Relaxed structures: ZnO2

A uniaxial stress strained ZnO2 along [110]. Positive strain is tensile. The atoms and the rest of the lattice relaxed, so that the only stress is the imposed one.

ZnO2 (Pa-3), +1% uniaxial strain along [110], relaxed in r2SCAN (VASP):
{"group": "P2_1/c", "cell": {"a": 4.9, "b": 4.865, "c": 4.9, "beta": 90.73}, "sites": [["O", "4e", 0.0888, 0.0879, 0.5889], ["O", "4e", 0.4126, 0.5885, 0.5875], ["Zn", "2a", 0, 0, 0], ["Zn", "2d", 0.5, 0, 0.5]]}

ZnO2 (Pa-3), +1% uniaxial strain along [110], relaxed in PBEsol (GPAW):
{"group": "P2_1/c", "cell": {"a": 4.886, "b": 4.854, "c": 4.886, "beta": 90.75}, "sites": [["O", "4e", 0.0881, 0.0872, 0.5882], ["O", "4e", 0.4133, 0.5878, 0.5867], ["Zn", "2a", 0, 0, 0], ["Zn", "2d", 0.5, 0, 0.5]]}

ZnO2 (Pa-3), +2% uniaxial strain along [110], relaxed in r2SCAN (VASP):
{"group": "P2_1/c", "cell": {"a": 4.919, "b": 4.847, "c": 4.918, "beta": 91.43}, "sites": [["O", "4e", 0.0894, 0.0877, 0.5896], ["O", "4e", 0.4134, 0.5888, 0.5867], ["Zn", "2a", 0, 0, 0], ["Zn", "2d", 0.5, 0, 0.5]]}

ZnO2 (Pa-3), +2% uniaxial strain along [110], relaxed in PBEsol (GPAW):
{"group": "P2_1/c", "cell": {"a": 4.903, "b": 4.838, "c": 4.903, "beta": 91.48}, "sites": [["O", "4e", 0.0887, 0.0869, 0.5888], ["O", "4e", 0.4142, 0.5882, 0.586], ["Zn", "2a", 0, 0, 0], ["Zn", "2d", 0.5, 0, 0.5]]}

ZnO2 (Pa-3), +3% uniaxial strain along [110], relaxed in r2SCAN (VASP):
{"group": "P2_1/c", "cell": {"a": 4.938, "b": 4.83, "c": 4.938, "beta": 92.13}, "sites": [["O", "4e", 0.0898, 0.0874, 0.5902], ["O", "4e", 0.4142, 0.5891, 0.586], ["Zn", "2a", 0, 0, 0], ["Zn", "2d", 0.5, 0, 0.5]]}

ZnO2 (Pa-3), +3% uniaxial strain along [110], relaxed in PBEsol (GPAW):
{"group": "P2_1/c", "cell": {"a": 4.922, "b": 4.822, "c": 4.922, "beta": 92.19}, "sites": [["O", "4e", 0.0892, 0.0867, 0.5894], ["O", "4e", 0.415, 0.5885, 0.5852], ["Zn", "2a", 0, 0, 0], ["Zn", "2d", 0.5, 0, 0.5]]}

ZnO2 (Pa-3), +3% uniaxial strain along [110], other dimensions held, relaxed in r2SCAN (VASP):
{"group": "P2_1/c", "cell": {"a": 4.956, "b": 4.882, "c": 4.956, "beta": 91.69}, "sites": [["O", "4e", 0.0891, 0.0874, 0.5893], ["O", "4e", 0.4141, 0.5887, 0.586], ["Zn", "2a", 0, 0, 0], ["Zn", "2d", 0.5, 0, 0.5]]}

ZnO2 (Pa-3), +3% uniaxial strain along [110], other dimensions held, relaxed in PBEsol (GPAW):
{"group": "P2_1/c", "cell": {"a": 4.942, "b": 4.869, "c": 4.942, "beta": 91.69}, "sites": [["O", "4e", 0.0884, 0.0867, 0.5885], ["O", "4e", 0.4149, 0.588, 0.5853], ["Zn", "2a", 0, 0, 0], ["Zn", "2d", 0.5, 0, 0.5]]}
